Relaxed structures: Mg2Br3Cl

In a sheet of Mg2Br3Cl, every Cl atom was replaced by F or I. Each began in the structure of Mg2Br3Cl, and the atoms and the in-plane lattice relaxed within its symmetry.

A sheet of Mg2Br3F, unstable to distortion according to a learned potential, relaxed in r2SCAN (VASP):
6
Lattice="6.1866 0 0 0 3.5426 0 0 0 16.6418" pbc="T T F"
Br 1.547 0 6.273
F 4.64 1.771 7.648
Mg 3.181 0 8.218
Mg 6.098 0 8.218
Br 1.547 1.771 9.455
Br 4.64 0 10.246

A sheet of Mg2Br3F, unstable to distortion according to a learned potential, relaxed in PBEsol (GPAW):
6
Lattice="6.1808 0 0 0 3.5108 0 0 0 16.6418" pbc="T T F"
Br 1.545 0 6.269
F 4.636 1.755 7.638
Mg 3.179 0 8.213
Mg 6.093 0 8.213
Br 1.545 1.755 9.473
Br 4.636 0 10.251

A sheet of Mg2IBr3, unstable to distortion according to a learned potential, relaxed in r2SCAN (VASP):
6
Lattice="6.7264 0 0 0 3.9794 0 0 0 17.0658" pbc="T T F"
Br 1.682 0 6.706
I 5.045 1.99 7.138
Mg 0.021 0 8.606
Mg 3.343 0 8.606
Br 1.682 1.99 9.813
Br 5.045 0 10.477

A sheet of Mg2IBr3, unstable to distortion according to a learned potential, relaxed in PBEsol (GPAW):
6
Lattice="6.6791 0 0 0 3.9267 0 0 0 17.0658" pbc="T T F"
Br 1.67 0 6.691
I 5.009 1.963 7.134
Mg 0.021 0 8.606
Mg 3.318 0 8.606
Br 1.67 1.963 9.82
Br 5.009 0 10.489
